Computed properties of Ru5Pt3 (C2/m)

Ru5Pt3 was built from Fe5Pt3 (C2/m) by replacing Fe by Ru.

How was it computed?
PBEsol: plane-wave DFT (GPAW), gave the structure
SevenNet-0: machine-learned potential, relaxed for itself

Computing times, on virtual CPUs of a shared Intel Xeon server
Method | k-points | One run
PBEsol (GPAW) | 9×9×9 | 4.3 min on 8 CPUs
r2SCAN (VASP) | 9×9×9 | not given
SevenNet-0 | n/a | under 1 s on 1 CPU
PBEsol+DMFT (w2dynamics) | 8×8×8 | not given
One run is the wall time to compute the 8-atom cell from scratch, at fixed geometry with those k-points, plus any analysis of its bands, orbitals and charges, which differs between methods. DMFT's k-points and times are for primitive cells, which can have fewer atoms, and one run covers its bands and all the iterations of its loop.

The density of states is a broadened average over interpolated bands, and can be 20% or more from the value at the Fermi level itself.

What does the calculation predict?
Property | PBEsol | SevenNet-0
Formation energy (eV/atom) | 0.062 | 0.026
Volume per atom (Å³) | 13.93 | 14.65
Bulk modulus (GPa) | n/a | 291
Density of states at E_F (states/eV per atom) | 1.14 | n/a

It has no band gap in PBEsol, and the states at the Fermi level are mainly Ru d and Pt d. Dynamical mean-field theory (PBEsol+DMFT in w2dynamics; U = 4.7 eV and J = 0.62 eV on Ru d) describes the paramagnet at 600 K. Such results depend on U and J. The paramagnet is a Fermi liquid. It has a mass enhancement of 1.2 and no large unscreened d moment.

What is known of its stability?
At 0 K, SevenNet-0 finds it unstable, with imaginary vibration at the zone centre (down to 105i cm⁻¹). In PBEsol it is unstable against its elements.

Where are the atoms?
data_Ru5Pt3
_symmetry_space_group_name_H-M 'C2/m'
_symmetry_Int_Tables_number 12
_cell_length_a 9.374
_cell_length_b 5.385
_cell_length_c 4.694
_cell_angle_alpha 90
_cell_angle_beta 109.89
_cell_angle_gamma 90
loop_
_atom_site_label
_atom_site_fract_x
_atom_site_fract_y
_atom_site_fract_z
Ru1 0 0 0
Ru2 0.25 0.25 0
Ru3 0 0.245 0.5
Pt1 0 0.5 0
Pt2 0.2475 0 0.4927